Relaxed structures: ZrCr2

In ZrCr2, a fraction x of the Zr atoms was replaced by V. Every composition used one cell of 6 atoms with 2 of these sites, and the atoms and the lattice relaxed.

ZrCr2 (Fd-3m), relaxed in mBEEF (VASP):
{"group": "Fd-3m", "origin": 2, "cell": {"a": 7.04}, "sites": [["Cr", "16d", 0, 0, 0.5], ["Zr", "8a", 0.125, 0.125, 0.125]]}

ZrCr2 (Fd-3m), relaxed in HSE03 (our DFT code):
{"group": "Fd-3m", "origin": 2, "cell": {"a": 7.067}, "sites": [["Cr", "16d", 0, 0, 0.5], ["Zr", "8a", 0.125, 0.125, 0.125]]}

ZrVCr4 (F-43m), relaxed in PBEsol (our DFT code):
{"group": "F-43m", "cell": {"a": 6.851}, "sites": [["Cr", "16e", 0.1246, 0.1246, 0.8754], ["V", "4c", 0.25, 0.25, 0.25], ["Zr", "4b", 0, 0, 0.5]]}

ZrVCr4 (F-43m), relaxed in LDA (VASP):
{"group": "F-43m", "cell": {"a": 6.784}, "sites": [["Cr", "16e", 0.1245, 0.1245, 0.8755], ["V", "4c", 0.25, 0.25, 0.25], ["Zr", "4b", 0, 0, 0.5]]}

ZrVCr4 (F-43m), relaxed in r2SCAN+rVV10 (our DFT code):
{"group": "F-43m", "cell": {"a": 6.88}, "sites": [["Cr", "16e", 0.1245, 0.1245, 0.8755], ["V", "4c", 0.25, 0.25, 0.25], ["Zr", "4b", 0, 0, 0.5]]}

ZrVCr4 (F-43m), relaxed in mBEEF (VASP):
{"group": "F-43m", "cell": {"a": 6.832}, "sites": [["Cr", "16e", 0.1244, 0.1244, 0.8756], ["V", "4c", 0.25, 0.25, 0.25], ["Zr", "4b", 0, 0, 0.5]]}

ZrVCr4 (F-43m), relaxed in HSE06 (our DFT code):
{"group": "F-43m", "cell": {"a": 6.847}, "sites": [["Cr", "16e", 0.1245, 0.1245, 0.8755], ["V", "4c", 0.25, 0.25, 0.25], ["Zr", "4b", 0, 0, 0.5]]}

ZrVCr4 (F-43m), relaxed in HSE03 (our DFT code):
{"group": "F-43m", "cell": {"a": 6.851}, "sites": [["Cr", "16e", 0.1245, 0.1245, 0.8755], ["V", "4c", 0.25, 0.25, 0.25], ["Zr", "4b", 0, 0, 0.5]]}

VCr2 (Fd-3m), relaxed in r2SCAN+rVV10 (our DFT code):
{"group": "Fd-3m", "origin": 2, "cell": {"a": 6.649}, "sites": [["Cr", "16d", 0, 0, 0.5], ["V", "8a", 0.125, 0.125, 0.125]]}

VCr2 (Fd-3m), relaxed in HSE03 (our DFT code):
{"group": "Fd-3m", "origin": 2, "cell": {"a": 6.619}, "sites": [["Cr", "16d", 0, 0, 0.5], ["V", "8a", 0.125, 0.125, 0.125]]}
